Monoclinic MnAu6Li from first principles

MnAu6Li was modelled from MnAu6Zn (C2/m) by replacing Zn by Li.

How was it computed?
PBEsol: plane-wave DFT (Quantum ESPRESSO), gave the structure
MACE-MPA-0: machine-learned potential, relaxed for itself

Computing times, on virtual CPUs of a shared AMD EPYC server
Method | k-points | One run
PBEsol (Quantum ESPRESSO) | 10×10×5 | 6.5 min on 16 CPUs
r2SCAN (VASP) | 10×10×5 | not given
MACE-MPA-0 | n/a | under 1 s on 1 CPU
PBEsol+DMFT (w2dynamics) | 10×10×10 | not given
One run is the wall time to compute the 8-atom cell from scratch, at fixed geometry with those k-points, plus any analysis of its bands, orbitals and charges, which differs between methods. DMFT's k-points and times are for primitive cells, which can have fewer atoms, and one run covers its bands and all the iterations of its loop.

The formation energy's elemental references include antiferromagnetic fcc Mn. The density of states is a broadened average over interpolated bands, and can be 20% or more from the value at the Fermi level itself. The spins were started parallel, and another order may lie lower.

Where are the atoms?
data_MnAu6Li
_symmetry_space_group_name_H-M 'C2/m'
_symmetry_Int_Tables_number 12
_cell_length_a 9.117
_cell_length_b 3.963
_cell_length_c 7.905
_cell_angle_alpha 90
_cell_angle_beta 115.69
_cell_angle_gamma 90
loop_
_atom_site_label
_atom_site_fract_x
_atom_site_fract_y
_atom_site_fract_z
Mn1 0 0 0
Li1 0 0 0.5
Au1 0.7495 0 0.1247
Au2 0.249 0 0.3746
Au3 0.5008 0 0.2524

What does the calculation predict?
Property | PBEsol | MACE-MPA-0
Formation energy (eV/atom) | −0.197 | −0.216
Spin moment per atom (μB) | 0.55 | n/a
Volume per atom (Å³) | 16.08 | 17.24
Bulk modulus (GPa) | n/a | 112
Density of states at E_F (states/eV per atom) | 0.34 | n/a

It has no band gap in PBEsol. Dynamical mean-field theory (PBEsol+DMFT in w2dynamics; U = 6 eV and J = 0.76 eV on Mn d) describes the paramagnet at 600 K. Such results depend on U and J. The paramagnet is a metal whose carriers scatter strongly off the large moments of Mn, so no mass enhancement is given. It has unscreened d moments of up to 3.9 μB.

What is known of its stability?
At 0 K, MACE-MPA-0 finds no imaginary vibration in a supercell of 64 atoms.